Crystal record: IrCu3 (I4/mmm)

IrCu3 was modelled from NiCu3 (I4/mmm; itself made from Cu by substitution) by replacing Ni by Ir.

VASP relaxed the cell in PBEsol, with PBE PAW potentials (Cu, Ir), a 500 eV cutoff, Gaussian smearing of 0.1 eV. A copy was also relaxed with the machine-learned potential PET-OMat-S.

Computing times, on virtual CPUs of a shared server
Method | k-points | One run
PBEsol (VASP) | 15×15×15 | not given
r2SCAN (GPAW) | 15×15×15 | 9.3 min on 4 CPUs
PET-OMat-S | n/a | under 1 s on 1 CPU
One run is the wall time to compute the 4-atom cell from scratch, at fixed geometry with those k-points, plus any analysis of its bands, orbitals and charges, which differs between methods.

The plasma energy is the unscreened one, from the bands' slopes on the Fermi surface, which was sampled on a fine grid of its own, and not on the k-mesh. It is not the plasmon's energy, which is shifted by transitions between bands. Among metals that have been measured, Drude fits to optical data mostly come within 10% of such values for simple and noble metals. They are up to about 40% lower for transition metals and their compounds, and lower still for strongly correlated ones. The mean over directions is a root mean square, and can be far from the value in any one direction: here the values in the basal plane and along c differ by a factor of up to 1.5. Spin-orbit coupling can matter with Ir: in tests on metals with 5d elements, it lowered the plasma energy by 5% typically and 17% at most. The product ρλ of resistivity and mean free path follows from the Fermi surface alone, which was sampled on a fine grid of its own, and not on the k-mesh. It assumes one mean free path λ for all electrons, and gives neither ρ nor λ by itself. The smaller it is, the less resistivity a thin film's or wire's surfaces add. As a guide to real films it is rough: among metals that have been measured, fits to resistivity against thickness match it for some, and are larger for most, at times tenfold. The mean over directions is a harmonic one, and can be far from the value in any one direction: here the values in the basal plane and along c differ by a factor of up to 2.0. Spin-orbit coupling can matter with Ir: in tests on W and Pt, it raised ρλ by 10 to 25%.

Tetragonal, I4/mmm (No. 139), with a = 3.674 Å, c = 7.210 Å
Ir 2a (0, 0, 0)
Cu 2b (0, 0, 1/2), 4d (0, 1/2, 1/4)

Property | Method and value
Formation energy (eV/atom) | PBEsol gives 0.158, PET-OMat-S gives 0.143
Volume per atom (Å³) | PBEsol gives 12.17, PET-OMat-S gives 12.64
Drude plasma energy (mean over directions), in eV | PBEsol gives 3.42
Resistivity times mean free path, ρλ (mean over directions), in 10⁻¹⁶ Ω m² | PBEsol gives 12.5

It has no band gap in PBEsol, and the states at the Fermi level are mainly Ir d and Cu d.

At 0 K, PET-OMat-S finds no imaginary vibration in a supercell of 32 atoms. In PBEsol it is unstable against its elements.